Computed properties of BaSnZrTiO6 (F-43m)

This crystal was modelled from Ba2ZrTiO6 (Fm-3m; itself made from BaTiO3 by substitution) by replacing 50% of the Ba by Pb in an ordered pattern, then replacing Pb by Sn.

Method
The geometry is from PBEsol (GPAW, 800 eV cutoff) under symmetry constraints. Single-point runs followed with the hybrid HSE06 (VASP).

Computing times, on virtual CPUs of a shared server
Method | k-points | One run
PBEsol (GPAW) | 6×6×6 | 3 min on 2 CPUs
rSCAN (VASP) | 6×6×6 | not given
HSE06 (VASP) | 3×3×3 | not given
One run is the wall time to compute the 10-atom cell from scratch, at fixed geometry with those k-points, plus any analysis of its bands, orbitals and charges, which differs between methods.

A machine-learned potential finds that this structure, once disturbed, distorts and gains at least 51 meV per atom. The HSE06 k-mesh misses a band edge, which was reached by a step of 0.24 eV along the PBEsol bands.

Structure
The crystal is cubic (F-43m). Its primitive cell in JSON:
{"lattice_angstrom": [[-2.8593, -2.8593, 4.0436], [0.0, -5.7185, 0.0], [2.8593, -2.8593, 4.0436]], "species": ["O", "O", "O", "O", "O", "O", "Ti", "Zr", "Sn", "Ba"], "fractional": [[0.757, 0.243, 0.243], [0.243, 0.757, 0.243], [0.243, 0.243, 0.757], [0.243, 0.757, 0.757], [0.757, 0.243, 0.757], [0.757, 0.757, 0.243], [0.0, 0.0, 0.0], [0.5, 0.5, 0.5], [0.25, 0.25, 0.25], [0.75, 0.75, 0.75]]}

Properties
Method | Band gap (eV) | Formation energy (eV/atom) | Volume per atom (Å³)
PBEsol | 2.20 | −2.808 | 13.22
HSE06 | 3.43 | n/a | n/a

In PBEsol the gap is indirect; the valence edge is mainly O p and Sn s; the conduction edge is mainly Ti d and Zr d.

Stability
At 0 K, the machine-learned potential MACE-MPA-0 finds it unstable, with imaginary vibration at the zone centre (down to 149i cm⁻¹).